LaIn2BiTe4 (P2/m)

The starting structure is a calculated one from the Alexandria database (agm004861402).

How was it computed?
The geometry is from r2SCAN (VASP, 500 eV cutoff) under symmetry constraints. Values from PBEsol (GPAW) and the machine-learned potential PET-OMat-S follow a separate relaxation.

Computing times, on virtual CPUs of a shared Intel Xeon server
Method | k-points | One run
r2SCAN (VASP) | 4×6×3 | not given
PBEsol (GPAW) | 4×6×3 | 24 min on 2 CPUs
HSE06 (VASP) | 2×3×2 | not given
PET-OMat-S | n/a | under 1 s on 1 CPU
One run is the wall time to compute the 8-atom cell from scratch, at fixed geometry with those k-points, plus any analysis of its bands, orbitals and charges, which differs between methods.

Where are the atoms?
The crystal is monoclinic (P2/m). Its primitive cell in POSCAR format:
LaIn2BiTe4
1.0
7.9751 0 0.0078
0 4.583 0
-2.659 0 7.8521
In Te La Bi
2 4 1 1
Direct
0 0.5 0.5
0.5 0 0.5
0.2595 0 0.7682
0.7405 0 0.2318
0.2465 0.5 0.2325
0.7535 0.5 0.7675
0 0 0
0.5 0.5 0

La has 6 Te at 3.23 to 3.24 Å; In has 6 Te at 3.37 to 3.40 Å; Bi has 6 Te at 3.20 to 3.21 Å.

What does the calculation predict?
Property | r2SCAN | PBEsol | PET-OMat-S
Formation energy (eV/atom) | −0.749 | −0.583 | −0.652
Volume per atom (Å³) | 35.89 | 33.64 | 36.52
Bulk modulus (GPa) | 29 | 32 | 25
Shear modulus (GPa) | 17 | 18 | 14
Debye temperature from elasticity (K) | 165 | 166 | 149
Highest TO phonon at Γ (cm⁻¹) | n/a | 137 | 127

It has no band gap in r2SCAN. rSCAN in the program GPAW has no result, as it didn't converge within the allowed steps. The hybrid CAM-B3LYP in the program VASP has no result, as it ends with partly filled bands, in which exact exchange at long range can trap a run.

What is known of its stability?
At 0 K, PBEsol finds no imaginary vibration at the zone centre, though PET-OMat-S finds a vibration that is very soft or unstable.